Relaxed structures: Rb2Mg8YLuSb8

Biaxial strain was applied to Rb2Mg8YLuSb8 in the (001) plane. Positive strain is tensile. Indices refer to the conventional cell of the ordered crystal (C2/m). The atoms and the rest of the lattice relaxed, so that the only stress is the imposed one.

Rb2Mg8YLuSb8 (C2/m), -2% biaxial strain in the (001) plane, relaxed in PBEsol (VASP):
{"group": "C2/m", "cell": {"a": 14.917, "b": 9.13, "c": 11.01, "beta": 131.14}, "sites": [["Lu", "2b", 0, 0.5, 0], ["Mg", "4i", 0.1541, 0, 0.6626], ["Mg", "4i", 0.1556, 0.5, 0.6637], ["Mg", "8j", 0.1103, 0.2495, 0.8361], ["Rb", "4f", 0.25, 0.25, 0.5], ["Sb", "4i", 0.0257, 0.5, 0.316], ["Sb", "4i", 0.0269, 0, 0.3179], ["Sb", "8j", 0.1882, 0.2525, 0.1488], ["Y", "2a", 0, 0, 0]]}

Rb2Mg8YLuSb8 (C2/m), -1% biaxial strain in the (001) plane, relaxed in PBEsol (VASP):
{"group": "C2/m", "cell": {"a": 15.069, "b": 9.223, "c": 11.041, "beta": 131.79}, "sites": [["Lu", "2b", 0, 0.5, 0], ["Mg", "4i", 0.1548, 0, 0.664], ["Mg", "4i", 0.156, 0.5, 0.6648], ["Mg", "8j", 0.1101, 0.2495, 0.8341], ["Rb", "4f", 0.25, 0.25, 0.5], ["Sb", "4i", 0.0249, 0.5, 0.3159], ["Sb", "4i", 0.0262, 0, 0.318], ["Sb", "8j", 0.1879, 0.2524, 0.1477], ["Y", "2a", 0, 0, 0]]}

Rb2Mg8YLuSb8 (C2/m), +1% biaxial strain in the (001) plane, relaxed in PBEsol (VASP):
{"group": "C2/m", "cell": {"a": 15.373, "b": 9.409, "c": 11.106, "beta": 133.06}, "sites": [["Lu", "2b", 0, 0.5, 0], ["Mg", "4i", 0.156, 0, 0.6668], ["Mg", "4i", 0.1569, 0.5, 0.6671], ["Mg", "8j", 0.1096, 0.2494, 0.8299], ["Rb", "4f", 0.25, 0.25, 0.5], ["Sb", "4i", 0.023, 0.5, 0.3155], ["Sb", "4i", 0.0244, 0, 0.3178], ["Sb", "8j", 0.1873, 0.2523, 0.1453], ["Y", "2a", 0, 0, 0]]}

Rb2Mg8YLuSb8 (C2/m), +2% biaxial strain in the (001) plane, relaxed in PBEsol (VASP):
{"group": "C2/m", "cell": {"a": 15.526, "b": 9.502, "c": 11.14, "beta": 133.68}, "sites": [["Lu", "2b", 0, 0.5, 0], ["Mg", "4i", 0.1567, 0, 0.6682], ["Mg", "4i", 0.1574, 0.5, 0.6683], ["Mg", "8j", 0.1094, 0.2494, 0.8279], ["Rb", "4f", 0.25, 0.25, 0.5], ["Sb", "4i", 0.022, 0.5, 0.3151], ["Sb", "4i", 0.0234, 0, 0.3175], ["Sb", "8j", 0.1869, 0.2522, 0.1441], ["Y", "2a", 0, 0, 0]]}

Rb2Mg8YLuSb8 (C2/m), +2% biaxial strain in the (001) plane, other dimensions held, relaxed in PBEsol (VASP):
{"group": "C2/m", "cell": {"a": 15.525, "b": 9.502, "c": 11.174, "beta": 132.99}, "sites": [["Lu", "2b", 0, 0.5, 0], ["Mg", "4i", 0.1564, 0, 0.6674], ["Mg", "4i", 0.1572, 0.5, 0.6676], ["Mg", "8j", 0.1096, 0.2494, 0.8296], ["Rb", "4f", 0.25, 0.25, 0.5], ["Sb", "4i", 0.0217, 0.5, 0.315], ["Sb", "4i", 0.0231, 0, 0.3173], ["Sb", "8j", 0.1869, 0.2523, 0.1444], ["Y", "2a", 0, 0, 0]]}
